SrGd2AlP3 (Cmce)

The starting structure is that of Sr3GaP3 (Cmce), with the Sr on one of its sites replaced by Gd, and Ga replaced by Al.

VASP relaxed the atoms and the lattice in PBE+U, with PBE PAW potentials (Al, P, Sr_sv, Gd), a 520 eV cutoff, Gaussian smearing of 0.1 eV, U = 6 eV on Gd f and 5×5×2 k-points along the computed cell's own vectors. The spins are collinear and spin–orbit coupling is left out, so no moment has an orbital part. An atom's moment is the part within a sphere round it, so the atoms' moments needn't add up to the cell's. In a test, a search of spin orders like the one below ended with antiparallel spins for three in four known antiferromagnets, and with parallel ones for seven in eight ferromagnets.

Computing times, on virtual CPUs of a shared server
Method | k-points | Work | Runs | Total CPU time
PBE+U (VASP) | 5×5×2 | 1 cell of 28 atoms, relaxed | 4 | 38 h
A total includes any relaxation, mostly from another method's geometry, and further runs for band edges, spin states, other properties or references, whose cells and meshes can differ.

The PBE+U formation energy is against the pure elements, each relaxed by the same method, and has no fitted corrections. In a test on known compounds, such values lay typically 0.05 eV per atom from measured enthalpies, and over 0.18 in one case of ten. It doesn't show whether the crystal is stable against other compounds.

The crystal is orthorhombic, Cmce (No. 64), with a = 18.464 Å, b = 6.038 Å, c = 11.925 Å. These and the sites are of the conventional cell, and the computed one has 28 atoms.

Element | Site | Position | Spin moment in PBE+U (μB)
Al | 8d | 0.0870, 0, 0 | 0.01
P | 8f | 0, 0.2959, 0.3943 | 0.00
P | 16g | 0.1652, 0.2196, 0.1199 | −0.05
Sr | 8f | 0, 0.3254, 0.1509 | 0.00
Gd | 16g | 0.3169, 0.2017, 0.1340 | 6.97

Net spin moment of the 28-atom cell: PBE+U gives 58.80 μB
Formation energy: PBE+U gives −1.032 eV/atom
Volume: PBE+U gives 23.74 Å³ per atom

In PBE+U the state given has parallel spins, and no gap or one of under 0.1 eV. Its spins started with sizes of 7 μB on Gd. The crystal was first relaxed from a start with parallel spins, and two other patterns of signs were then tried at that geometry. The first state is the one given. The nearest other had antiparallel spins that cancel, and lay 2 meV per atom of Gd above it. So small a difference leaves the true order open. The relaxation kept the symmetry of the atoms and their starting spins. Any distortions of under 0.02 Å were then averaged out.